Relaxed structures: Ag5In2Sn

One point defect at a time was put into Ag5In2Sn: Ag vacancy (site 2 of 4); Ag vacancy (site 3 of 4); Ag-on-Sn antisite. The perfect cell has 32 atoms. Its lattice was held, and the atoms relaxed.

Ag5In2Sn (Pmmm), relaxed in PBEsol:
{"group": "Pmmm", "cell": {"a": 4.19, "b": 4.201, "c": 8.636}, "sites": [["Ag", "1d", 0.5, 0, 0.5], ["Ag", "1e", 0, 0.5, 0], ["Ag", "1g", 0, 0.5, 0.5], ["Ag", "2t", 0.5, 0.5, 0.2591], ["In", "2q", 0, 0, 0.2664], ["Sn", "1b", 0.5, 0, 0]]}

A neutral Ag vacancy (site 2 of 4) in Ag5In2Sn (Pmmm), 32-atom cell, relaxed in r2SCAN:
{"group": "Fmmm", "cell": {"a": 8.588, "b": 16.878, "c": 17.363}, "sites": [["Ag", "4b", 0, 0, 0.5], ["Ag", "8c", 0, 0.25, 0.25], ["Ag", "8h", 0, 0.2404, 0.5], ["Ag", "8i", 0, 0, 0.2514], ["Ag", "16k", 0.25, 0.1255, 0.25], ["Ag", "16m", 0, 0.1244, 0.3702], ["Ag", "16m", 0, 0.126, 0.1313], ["In", "16j", 0.25, 0.25, 0.1309], ["In", "16n", 0.2453, 0, 0.132], ["Sn", "16o", 0.2352, 0.1212, 0]]}

A neutral Ag vacancy (site 2 of 4) in Ag5In2Sn (Pmmm), 32-atom cell, relaxed in PBEsol:
{"group": "Fmmm", "cell": {"a": 8.402, "b": 16.76, "c": 17.273}, "sites": [["Ag", "4b", 0, 0, 0.5], ["Ag", "8c", 0, 0.25, 0.25], ["Ag", "8h", 0, 0.2393, 0.5], ["Ag", "8i", 0, 0, 0.2516], ["Ag", "16k", 0.25, 0.1259, 0.25], ["Ag", "16m", 0, 0.1243, 0.3711], ["Ag", "16m", 0, 0.1259, 0.1318], ["In", "16j", 0.25, 0.25, 0.131], ["In", "16n", 0.246, 0, 0.133], ["Sn", "16o", 0.2311, 0.1201, 0]]}

A neutral Ag vacancy (site 3 of 4) in Ag5In2Sn (Pmmm), 32-atom cell, relaxed in r2SCAN:
{"group": "Fmmm", "cell": {"a": 8.588, "b": 16.878, "c": 17.363}, "sites": [["Ag", "4b", 0, 0, 0.5], ["Ag", "8c", 0, 0.25, 0.25], ["Ag", "8h", 0, 0.25, 0.5], ["Ag", "8i", 0, 0, 0.2512], ["Ag", "16m", 0, 0.1216, 0.3792], ["Ag", "16m", 0, 0.1264, 0.1184], ["Ag", "16o", 0.2479, 0.1284, 0.5], ["In", "16j", 0.25, 0.25, 0.1196], ["In", "16n", 0.2318, 0, 0.1089], ["Sn", "16k", 0.25, 0.1226, 0.25]]}

A neutral Ag vacancy (site 3 of 4) in Ag5In2Sn (Pmmm), 32-atom cell, relaxed in PBEsol:
{"group": "Fmmm", "cell": {"a": 8.402, "b": 16.76, "c": 17.273}, "sites": [["Ag", "4a", 0, 0, 0], ["Ag", "8c", 0, 0.25, 0.25], ["Ag", "8h", 0, 0.25, 0], ["Ag", "8i", 0, 0, 0.2491], ["Ag", "16m", 0, 0.1212, 0.1212], ["Ag", "16m", 0, 0.1272, 0.3805], ["Ag", "16o", 0.2479, 0.1286, 0], ["In", "16j", 0.25, 0.25, 0.1192], ["In", "16n", 0.2303, 0, 0.3922], ["Sn", "16k", 0.25, 0.1221, 0.25]]}

A neutral Ag-on-Sn antisite in Ag5In2Sn (Pmmm), 32-atom cell, relaxed in r2SCAN:
{"group": "Fmmm", "cell": {"a": 8.588, "b": 16.878, "c": 17.363}, "sites": [["Ag", "4b", 0, 0, 0.5], ["Ag", "8c", 0, 0.25, 0.25], ["Ag", "8i", 0, 0, 0.2493], ["Ag", "16j", 0.25, 0.25, 0.1307], ["Ag", "16k", 0.25, 0.1238, 0.25], ["Ag", "16n", 0.2461, 0, 0.3733], ["Ag", "16o", 0.2425, 0.1232, 0.5], ["In", "16m", 0, 0.1216, 0.3721], ["In", "16m", 0, 0.1247, 0.1329], ["Sn", "4a", 0, 0, 0], ["Sn", "8h", 0, 0.2472, 0]]}

A neutral Ag-on-Sn antisite in Ag5In2Sn (Pmmm), 32-atom cell, relaxed in PBEsol:
{"group": "Fmmm", "cell": {"a": 8.402, "b": 16.76, "c": 17.273}, "sites": [["Ag", "4a", 0, 0, 0], ["Ag", "8c", 0, 0.25, 0.25], ["Ag", "8i", 0, 0, 0.2506], ["Ag", "16j", 0.25, 0.25, 0.1299], ["Ag", "16k", 0.25, 0.1243, 0.25], ["Ag", "16n", 0.2474, 0, 0.1268], ["Ag", "16o", 0.2434, 0.1231, 0], ["In", "16m", 0, 0.1213, 0.1281], ["In", "16m", 0, 0.1248, 0.3665], ["Sn", "4b", 0, 0, 0.5], ["Sn", "8h", 0, 0.2471, 0.5]]}
